Relaxed structures: In4Sb3P

The amount of Zn in In4Sb3P was varied, by putting it in place of one In atom in cells of 32, 16 and 8 atoms. In each cell the atoms and the lattice relaxed.

Zn substituting for In in In4Sb3P (P-43m), 6.25% Zn, relaxed in PBE (Quantum ESPRESSO):
{"group": "R3m", "cell": {"a": 18.192, "c": 11.15}, "sites": [["In", "9b", 0.0779, 0.1558, 0.9235], ["In", "9b", 0.1667, 0.3335, 0.5692], ["In", "9b", 0.1756, 0.0878, 0.5836], ["In", "18c", 0.007, 0.2504, 0.2569], ["P", "3a", 0, 0, 0.009], ["P", "9b", 0.0002, 0.5001, 0.9986], ["Sb", "9b", 0.0832, 0.1664, 0.6677], ["Sb", "9b", 0.1546, 0.0773, 0.3297], ["Sb", "18c", 0.0006, 0.2505, 0.001], ["Zn", "3a", 0, 0, 0.2264]]}

Zn substituting for In in In4Sb3P (P-43m), 12.5% Zn, relaxed in PBE (Quantum ESPRESSO):
{"group": "R3m", "cell": {"a": 9.041, "c": 22.177}, "sites": [["In", "3a", 0, 0, 0.6184], ["In", "9b", 0.0119, 0.5059, 0.1301], ["In", "9b", 0.0209, 0.5104, 0.626], ["P", "3a", 0, 0, 0.0026], ["P", "3a", 0, 0, 0.5], ["Sb", "9b", 0.0012, 0.5006, 0.0013], ["Sb", "9b", 0.1777, 0.3553, 0.8316], ["Zn", "3a", 0, 0, 0.112]]}

Zn substituting for In in In4Sb3P (P-43m), 25% Zn, relaxed in PBE (Quantum ESPRESSO):
{"group": "R3m", "cell": {"a": 8.887, "c": 11.116}, "sites": [["In", "9b", 0.1739, 0.3478, 0.5901], ["P", "3a", 0, 0, 0.0052], ["Sb", "9b", 0.0235, 0.5118, 0.0014], ["Zn", "3a", 0, 0, 0.2204]]}
